Relaxed structures: HfZrS3Se

A uniaxial stress strained HfZrS3Se along [0001]. Positive strain is tensile. The atoms and the rest of the lattice relaxed, so that the only stress is the imposed one.

HfZrS3Se (P3m1), relaxed in PBE+D3(BJ) (VASP):
{"group": "P3m1", "cell": {"a": 3.642, "c": 11.651}, "sites": [["Hf", "1b", "1/3", "2/3", 0.9974], ["S", "1a", 0, 0, 0.8744], ["S", "1c", "2/3", "1/3", 0.1206], ["S", "1c", "2/3", "1/3", 0.6319], ["Se", "1a", 0, 0, 0.3663], ["Zr", "1b", "1/3", "2/3", 0.5093]]}

HfZrS3Se (P3m1), relaxed in r2SCAN+rVV10 (VASP):
{"group": "P3m1", "cell": {"a": 3.677, "c": 11.906}, "sites": [["Hf", "1b", "1/3", "2/3", 0.9974], ["S", "1a", 0, 0, 0.8788], ["S", "1c", "2/3", "1/3", 0.1159], ["S", "1c", "2/3", "1/3", 0.6279], ["Se", "1a", 0, 0, 0.371], ["Zr", "1b", "1/3", "2/3", 0.509]]}

HfZrS3Se (P3m1), -1% uniaxial strain along [0001], relaxed in PBE+D3(BJ) (VASP):
{"group": "P3m1", "cell": {"a": 3.644, "c": 11.534}, "sites": [["Hf", "1b", "1/3", "2/3", 0.9974], ["S", "1a", 0, 0, 0.8734], ["S", "1c", "2/3", "1/3", 0.1216], ["S", "1c", "2/3", "1/3", 0.6329], ["Se", "1a", 0, 0, 0.3653], ["Zr", "1b", "1/3", "2/3", 0.5094]]}

HfZrS3Se (P3m1), +1% uniaxial strain along [0001], relaxed in PBE+D3(BJ) (VASP):
{"group": "P3m1", "cell": {"a": 3.64, "c": 11.767}, "sites": [["Hf", "1b", "1/3", "2/3", 0.9974], ["S", "1a", 0, 0, 0.8753], ["S", "1c", "2/3", "1/3", 0.1196], ["S", "1c", "2/3", "1/3", 0.6309], ["Se", "1a", 0, 0, 0.3674], ["Zr", "1b", "1/3", "2/3", 0.5093]]}

HfZrS3Se (P3m1), +2% uniaxial strain along [0001], relaxed in PBE+D3(BJ) (VASP):
{"group": "P3m1", "cell": {"a": 3.638, "c": 11.884}, "sites": [["Hf", "1b", "1/3", "2/3", 0.9974], ["S", "1a", 0, 0, 0.8763], ["S", "1c", "2/3", "1/3", 0.1186], ["S", "1c", "2/3", "1/3", 0.6299], ["Se", "1a", 0, 0, 0.3685], ["Zr", "1b", "1/3", "2/3", 0.5092]]}

HfZrS3Se (P3m1), +2% uniaxial strain along [0001], relaxed in r2SCAN+rVV10 (VASP):
{"group": "P3m1", "cell": {"a": 3.674, "c": 12.145}, "sites": [["Hf", "1b", "1/3", "2/3", 0.9972], ["S", "1a", 0, 0, 0.8807], ["S", "1c", "2/3", "1/3", 0.1138], ["S", "1c", "2/3", "1/3", 0.6259], ["Se", "1a", 0, 0, 0.3733], ["Zr", "1b", "1/3", "2/3", 0.509]]}

HfZrS3Se (P3m1), +2% uniaxial strain along [0001], other dimensions held, relaxed in PBE+D3(BJ) (VASP):
{"group": "P3m1", "cell": {"a": 3.642, "c": 11.884}, "sites": [["Hf", "1b", "1/3", "2/3", 0.9974], ["S", "1a", 0, 0, 0.8764], ["S", "1c", "2/3", "1/3", 0.1184], ["S", "1c", "2/3", "1/3", 0.6298], ["Se", "1a", 0, 0, 0.3687], ["Zr", "1b", "1/3", "2/3", 0.5093]]}
